Relaxed structures: BP

A uniaxial stress strained BP along [0001]. Positive strain is tensile. The atoms and the rest of the lattice relaxed, so that the only stress is the imposed one.

BP (P63mc), relaxed in r2SCAN (VASP):
{"group": "P6_3mc", "cell": {"a": 3.188, "c": 5.29}, "sites": [["B", "2b", "1/3", "2/3", 0], ["P", "2b", "1/3", "2/3", 0.3742]]}

BP (P63mc), -1.6% uniaxial strain along [0001], relaxed in r2SCAN (VASP):
{"group": "P6_3mc", "cell": {"a": 3.19, "c": 5.205}, "sites": [["B", "2b", "1/3", "2/3", 0.9994], ["P", "2b", "1/3", "2/3", 0.3748]]}

BP (P63mc), -1.6% uniaxial strain along [0001], relaxed in PBEsol (VASP):
{"group": "P6_3mc", "cell": {"a": 3.183, "c": 5.191}, "sites": [["B", "2b", "1/3", "2/3", 0.9993], ["P", "2b", "1/3", "2/3", 0.3749]]}

BP (P63mc), -1.6% uniaxial strain along [0001], relaxed in LDA (GPAW):
{"group": "P6_3mc", "cell": {"a": 3.162, "c": 5.158}, "sites": [["B", "2b", "1/3", "2/3", 0.9993], ["P", "2b", "1/3", "2/3", 0.3749]]}

BP (P63mc), -0.8% uniaxial strain along [0001], relaxed in r2SCAN (VASP):
{"group": "P6_3mc", "cell": {"a": 3.189, "c": 5.248}, "sites": [["B", "2b", "1/3", "2/3", 0.9997], ["P", "2b", "1/3", "2/3", 0.3745]]}

BP (P63mc), -0.8% uniaxial strain along [0001], relaxed in PBEsol (VASP):
{"group": "P6_3mc", "cell": {"a": 3.182, "c": 5.233}, "sites": [["B", "2b", "1/3", "2/3", 0.9997], ["P", "2b", "1/3", "2/3", 0.3745]]}

BP (P63mc), -0.8% uniaxial strain along [0001], relaxed in LDA (GPAW):
{"group": "P6_3mc", "cell": {"a": 3.16, "c": 5.2}, "sites": [["B", "2b", "1/3", "2/3", 0.9997], ["P", "2b", "1/3", "2/3", 0.3745]]}

BP (P63mc), +0.8% uniaxial strain along [0001], relaxed in r2SCAN (VASP):
{"group": "P6_3mc", "cell": {"a": 3.187, "c": 5.332}, "sites": [["B", "2b", "1/3", "2/3", 0.0003], ["P", "2b", "1/3", "2/3", 0.3739]]}

BP (P63mc), +0.8% uniaxial strain along [0001], relaxed in PBEsol (VASP):
{"group": "P6_3mc", "cell": {"a": 3.179, "c": 5.318}, "sites": [["B", "2b", "1/3", "2/3", 0.0004], ["P", "2b", "1/3", "2/3", 0.3738]]}

BP (P63mc), +0.8% uniaxial strain along [0001], relaxed in LDA (GPAW):
{"group": "P6_3mc", "cell": {"a": 3.157, "c": 5.284}, "sites": [["B", "2b", "1/3", "2/3", 0.0004], ["P", "2b", "1/3", "2/3", 0.3738]]}

BP (P63mc), +1.6% uniaxial strain along [0001], relaxed in r2SCAN (VASP):
{"group": "P6_3mc", "cell": {"a": 3.186, "c": 5.375}, "sites": [["B", "2b", "1/3", "2/3", 0.0004], ["P", "2b", "1/3", "2/3", 0.3738]]}

BP (P63mc), +1.6% uniaxial strain along [0001], relaxed in PBEsol (VASP):
{"group": "P6_3mc", "cell": {"a": 3.177, "c": 5.36}, "sites": [["B", "2b", "1/3", "2/3", 0.0006], ["P", "2b", "1/3", "2/3", 0.3736]]}

BP (P63mc), +1.6% uniaxial strain along [0001], relaxed in LDA (GPAW):
{"group": "P6_3mc", "cell": {"a": 3.156, "c": 5.326}, "sites": [["B", "2b", "1/3", "2/3", 0.0007], ["P", "2b", "1/3", "2/3", 0.3735]]}

BP (P63mc), +1.6% uniaxial strain along [0001], other dimensions held, relaxed in r2SCAN (VASP):
{"group": "P6_3mc", "cell": {"a": 3.188, "c": 5.375}, "sites": [["B", "2b", "1/3", "2/3", 0.0004], ["P", "2b", "1/3", "2/3", 0.3738]]}

BP (P63mc), +1.6% uniaxial strain along [0001], other dimensions held, relaxed in PBEsol (VASP):
{"group": "P6_3mc", "cell": {"a": 3.18, "c": 5.36}, "sites": [["B", "2b", "1/3", "2/3", 0.0006], ["P", "2b", "1/3", "2/3", 0.3736]]}

BP (P63mc), +1.6% uniaxial strain along [0001], other dimensions held, relaxed in LDA (GPAW):
{"group": "P6_3mc", "cell": {"a": 3.159, "c": 5.326}, "sites": [["B", "2b", "1/3", "2/3", 0.0006], ["P", "2b", "1/3", "2/3", 0.3736]]}
